Relaxed structures: LuS

In LuS, every Lu atom was replaced by La or Er. Each began in the structure of LuS, and the atoms and the lattice relaxed within its symmetry.

LuS (Fm-3m), relaxed in LDA (GPAW):
{"group": "Fm-3m", "cell": {"a": 5.26}, "sites": [["Lu", "4a", 0, 0, 0], ["S", "4b", 0, 0, 0.5]]}

LaS (Fm-3m), held on the lattice of LuS, relaxed in PBE (VASP):
{"group": "Fm-3m", "cell": {"a": 5.39}, "sites": [["La", "4a", 0, 0, 0], ["S", "4b", 0, 0, 0.5]]}
